Relaxed structures: ZrHfSiO6

Hydrostatic pressure was applied to ZrHfSiO6. The atoms and the lattice relaxed at each pressure.

ZrHfSiO6 (P2), at 0.5 GPa, relaxed in PBEsol (Quantum ESPRESSO):
{"group": "P2", "cell": {"a": 5.699, "b": 6.382, "c": 5.721, "beta": 116.88}, "sites": [["Hf", "1b", 0, 0.6789, 0.5], ["O", "2e", 0.199, 0.5007, 0.7991], ["O", "2e", 0.2459, 0.8522, 0.4391], ["O", "2e", 0.4384, 0.147, 0.2464], ["Si", "1d", 0.5, 0.9997, 0.5], ["Zr", "1c", 0.5, 0.3218, 0]]}

ZrHfSiO6 (P2), at 1 GPa, relaxed in PBEsol (Quantum ESPRESSO):
{"group": "P2", "cell": {"a": 5.687, "b": 6.374, "c": 5.707, "beta": 116.9}, "sites": [["Hf", "1b", 0, 0.6786, 0.5], ["O", "2e", 0.1979, 0.5006, 0.8002], ["O", "2e", 0.2456, 0.8521, 0.4385], ["O", "2e", 0.4377, 0.1471, 0.246], ["Si", "1d", 0.5, 0.9997, 0.5], ["Zr", "1c", 0.5, 0.322, 0]]}

ZrHfSiO6 (P2), at 1.5 GPa, relaxed in PBEsol (Quantum ESPRESSO):
{"group": "P2", "cell": {"a": 5.674, "b": 6.365, "c": 5.694, "beta": 116.92}, "sites": [["Hf", "1b", 0, 0.6784, 0.5], ["O", "2e", 0.1967, 0.5006, 0.8014], ["O", "2e", 0.2453, 0.852, 0.4379], ["O", "2e", 0.4369, 0.1473, 0.2456], ["Si", "1d", 0.5, 0.9997, 0.5], ["Zr", "1c", 0.5, 0.3222, 0]]}

ZrHfSiO6 (P2), at 2 GPa, relaxed in PBEsol (Quantum ESPRESSO):
{"group": "P2", "cell": {"a": 5.661, "b": 6.358, "c": 5.681, "beta": 116.94}, "sites": [["Hf", "1b", 0, 0.6781, 0.5], ["O", "2e", 0.1956, 0.5006, 0.8025], ["O", "2e", 0.245, 0.8519, 0.4373], ["O", "2e", 0.4361, 0.1474, 0.2452], ["Si", "1d", 0.5, 0.9997, 0.5], ["Zr", "1c", 0.5, 0.3225, 0]]}
